Relaxed structures: Ba5Al5Sn

In Ba5Al5Sn, one Al atom in 20 (4-fold site) was replaced by Ga or Hg. All runs used one cell of 44 atoms, in which the atoms and the lattice relaxed.

Ba5Al5Sn (P-6m2), relaxed in r2SCAN+D3(BJ)-ATM:
{"group": "P-6m2", "cell": {"a": 6.031, "c": 11.184}, "sites": [["Al", "2g", 0, 0, 0.3247], ["Al", "3k", 0.3556, 0.1778, 0.5], ["Ba", "1a", 0, 0, 0], ["Ba", "2h", "1/3", "2/3", 0.3274], ["Ba", "2i", "2/3", "1/3", 0.2002], ["Sn", "1c", "1/3", "2/3", 0]]}

Ga substituting for Al (4-fold site) in Ba5Al5Sn (P-6m2), 1 in 20, relaxed in r2SCAN:
{"group": "Amm2", "cell": {"a": 11.192, "b": 12.183, "c": 21.11}, "sites": [["Al", "2b", 0.5, 0, 0.0886], ["Al", "4c", 0.3205, 0, 0.0014], ["Al", "4c", 0.3621, 0, 0.5014], ["Al", "4e", 0.5, 0.117, 0.2057], ["Al", "4e", 0.5, 0.1189, 0.7098], ["Al", "4e", 0.5, 0.1245, 0.9552], ["Al", "4e", 0.5, 0.1541, 0.4481], ["Al", "4e", 0.5, 0.2453, 0.8346], ["Al", "8f", 0.3209, 0.2486, 0.249], ["Ba", "2a", 0, 0, 0.0017], ["Ba", "2a", 0, 0, 0.5003], ["Ba", "4c", 0.2007, 0, 0.67], ["Ba", "4c", 0.2042, 0, 0.1666], ["Ba", "4c", 0.3252, 0, 0.8332], ["Ba", "4c", 0.3281, 0, 0.3345], ["Ba", "4d", 0, 0.2477, 0.2491], ["Ba", "8f", 0.1992, 0.244, 0.9149], ["Ba", "8f", 0.3292, 0.2477, 0.5828], ["Ga", "2b", 0.5, 0, 0.6034], ["Sn", "2a", 0, 0, 0.3361], ["Sn", "2a", 0, 0, 0.8335], ["Sn", "4d", 0, 0.2466, 0.5821]]}

Ga substituting for Al (4-fold site) in Ba5Al5Sn (P-6m2), 1 in 20, relaxed in PBEsol:
{"group": "Amm2", "cell": {"a": 11.001, "b": 11.95, "c": 20.71}, "sites": [["Al", "2b", 0.5, 0, 0.0885], ["Al", "4c", 0.319, 0, 0.0002], ["Al", "4c", 0.3274, 0, 0.5013], ["Al", "4e", 0.5, 0.1172, 0.7067], ["Al", "4e", 0.5, 0.1173, 0.2057], ["Al", "4e", 0.5, 0.1312, 0.9554], ["Al", "4e", 0.5, 0.1369, 0.4534], ["Al", "4e", 0.5, 0.2489, 0.8375], ["Al", "8f", 0.3187, 0.2498, 0.2496], ["Ba", "2a", 0, 0, 0.0001], ["Ba", "2a", 0, 0, 0.5005], ["Ba", "4c", 0.2004, 0, 0.1663], ["Ba", "4c", 0.2009, 0, 0.6664], ["Ba", "4c", 0.3268, 0, 0.8332], ["Ba", "4c", 0.3279, 0, 0.3335], ["Ba", "4d", 0, 0.2496, 0.2499], ["Ba", "8f", 0.1998, 0.2498, 0.9169], ["Ba", "8f", 0.3292, 0.249, 0.5832], ["Ga", "2b", 0.5, 0, 0.5926], ["Sn", "2a", 0, 0, 0.3343], ["Sn", "2a", 0, 0, 0.8333], ["Sn", "4d", 0, 0.2498, 0.5831]]}

Ga substituting for Al (4-fold site) in Ba5Al5Sn (P-6m2), 1 in 20, relaxed in HSE06:
{"group": "Amm2", "cell": {"a": 11.171, "b": 12.177, "c": 21.103}, "sites": [["Al", "2b", 0.5, 0, 0.0886], ["Al", "4c", 0.3198, 0, 0.0014], ["Al", "4c", 0.3586, 0, 0.5011], ["Al", "4e", 0.5, 0.1169, 0.2056], ["Al", "4e", 0.5, 0.1187, 0.7098], ["Al", "4e", 0.5, 0.1249, 0.9551], ["Al", "4e", 0.5, 0.1528, 0.4485], ["Al", "4e", 0.5, 0.2453, 0.8349], ["Al", "8f", 0.3202, 0.2486, 0.249], ["Ba", "2a", 0, 0, 0.0016], ["Ba", "2a", 0, 0, 0.5003], ["Ba", "4c", 0.2, 0, 0.67], ["Ba", "4c", 0.2044, 0, 0.1665], ["Ba", "4c", 0.3264, 0, 0.8333], ["Ba", "4c", 0.3292, 0, 0.3342], ["Ba", "4d", 0, 0.2477, 0.2492], ["Ba", "8f", 0.1989, 0.2444, 0.915], ["Ba", "8f", 0.3302, 0.2482, 0.5829], ["Ga", "2b", 0.5, 0, 0.6023], ["Sn", "2a", 0, 0, 0.3363], ["Sn", "2a", 0, 0, 0.8334], ["Sn", "4d", 0, 0.2465, 0.5821]]}

Hg substituting for Al (4-fold site) in Ba5Al5Sn (P-6m2), 1 in 20, relaxed in r2SCAN:
{"group": "Amm2", "cell": {"a": 11.175, "b": 12.209, "c": 21.233}, "sites": [["Al", "2b", 0.5, 0, 0.5889], ["Al", "4c", 0.3215, 0, 0.5012], ["Al", "4c", 0.361, 0, 0.9988], ["Al", "4e", 0.5, 0.1163, 0.7055], ["Al", "4e", 0.5, 0.1188, 0.2128], ["Al", "4e", 0.5, 0.1257, 0.4546], ["Al", "4e", 0.5, 0.1537, 0.9471], ["Al", "4e", 0.5, 0.2443, 0.3344], ["Al", "8f", 0.3213, 0.2483, 0.749], ["Ba", "2a", 0, 0, 0.0015], ["Ba", "2a", 0, 0, 0.5015], ["Ba", "4c", 0.1991, 0, 0.173], ["Ba", "4c", 0.2051, 0, 0.666], ["Ba", "4c", 0.3252, 0, 0.3344], ["Ba", "4c", 0.3283, 0, 0.8335], ["Ba", "4d", 0, 0.2459, 0.7492], ["Ba", "8f", 0.1999, 0.2437, 0.4143], ["Ba", "8f", 0.3295, 0.2484, 0.0822], ["Hg", "2b", 0.5, 0, 0.1033], ["Sn", "2a", 0, 0, 0.3328], ["Sn", "2a", 0, 0, 0.8372], ["Sn", "4d", 0, 0.2475, 0.0829]]}

Hg substituting for Al (4-fold site) in Ba5Al5Sn (P-6m2), 1 in 20, relaxed in PBEsol:
{"group": "Amm2", "cell": {"a": 10.959, "b": 12.0, "c": 20.847}, "sites": [["Al", "2b", 0.5, 0, 0.089], ["Al", "4c", 0.3195, 0, 0.0002], ["Al", "4c", 0.3302, 0, 0.4993], ["Al", "4e", 0.5, 0.1164, 0.2055], ["Al", "4e", 0.5, 0.117, 0.7092], ["Al", "4e", 0.5, 0.1317, 0.9548], ["Al", "4e", 0.5, 0.1398, 0.4518], ["Al", "4e", 0.5, 0.2476, 0.8371], ["Al", "8f", 0.319, 0.2496, 0.2496], ["Ba", "2a", 0, 0, 0.0001], ["Ba", "2a", 0, 0, 0.5008], ["Ba", "4c", 0.1989, 0, 0.6689], ["Ba", "4c", 0.2013, 0, 0.1664], ["Ba", "4c", 0.3266, 0, 0.834], ["Ba", "4c", 0.3286, 0, 0.3329], ["Ba", "4d", 0, 0.2481, 0.2498], ["Ba", "8f", 0.2003, 0.2492, 0.916], ["Ba", "8f", 0.3292, 0.2498, 0.0828], ["Hg", "2b", 0.5, 0, 0.5949], ["Sn", "2a", 0, 0, 0.3348], ["Sn", "2a", 0, 0, 0.8328], ["Sn", "4d", 0, 0.2498, 0.5835]]}

Hg substituting for Al (4-fold site) in Ba5Al5Sn (P-6m2), 1 in 20, relaxed in r2SCAN+D3(BJ)-ATM:
{"group": "Amm2", "cell": {"a": 11.113, "b": 12.139, "c": 21.108}, "sites": [["Al", "2b", 0.5, 0, 0.0888], ["Al", "4c", 0.3208, 0, 0.0011], ["Al", "4c", 0.3579, 0, 0.4988], ["Al", "4e", 0.5, 0.1164, 0.2055], ["Al", "4e", 0.5, 0.1187, 0.7125], ["Al", "4e", 0.5, 0.1259, 0.9547], ["Al", "4e", 0.5, 0.1527, 0.4474], ["Al", "4e", 0.5, 0.2445, 0.8345], ["Al", "8f", 0.3206, 0.2484, 0.2491], ["Ba", "2a", 0, 0, 0.0013], ["Ba", "2a", 0, 0, 0.5014], ["Ba", "4c", 0.1986, 0, 0.6724], ["Ba", "4c", 0.2039, 0, 0.1661], ["Ba", "4c", 0.3248, 0, 0.8343], ["Ba", "4c", 0.3281, 0, 0.3334], ["Ba", "4d", 0, 0.2462, 0.2493], ["Ba", "8f", 0.1995, 0.2445, 0.9146], ["Ba", "8f", 0.3293, 0.2486, 0.5822], ["Hg", "2b", 0.5, 0, 0.6026], ["Sn", "2a", 0, 0, 0.337], ["Sn", "2a", 0, 0, 0.8328], ["Sn", "4d", 0, 0.2477, 0.5829]]}

Hg substituting for Al (4-fold site) in Ba5Al5Sn (P-6m2), 1 in 20, relaxed in HSE06:
{"group": "Amm2", "cell": {"a": 11.16, "b": 12.207, "c": 21.221}, "sites": [["Al", "2b", 0.5, 0, 0.5889], ["Al", "4c", 0.3212, 0, 0.501], ["Al", "4c", 0.3576, 0, 0.9987], ["Al", "4e", 0.5, 0.1163, 0.7056], ["Al", "4e", 0.5, 0.1185, 0.2126], ["Al", "4e", 0.5, 0.1265, 0.4545], ["Al", "4e", 0.5, 0.1521, 0.9476], ["Al", "4e", 0.5, 0.2445, 0.3346], ["Al", "8f", 0.3206, 0.2484, 0.749], ["Ba", "2a", 0, 0, 0.0017], ["Ba", "2a", 0, 0, 0.5014], ["Ba", "4c", 0.1989, 0, 0.1729], ["Ba", "4c", 0.2051, 0, 0.6661], ["Ba", "4c", 0.3265, 0, 0.3344], ["Ba", "4c", 0.3294, 0, 0.8333], ["Ba", "4d", 0, 0.2462, 0.7493], ["Ba", "8f", 0.1998, 0.2439, 0.4143], ["Ba", "8f", 0.3304, 0.249, 0.0822], ["Hg", "2b", 0.5, 0, 0.1022], ["Sn", "2a", 0, 0, 0.3329], ["Sn", "2a", 0, 0, 0.8374], ["Sn", "4d", 0, 0.2475, 0.0829]]}
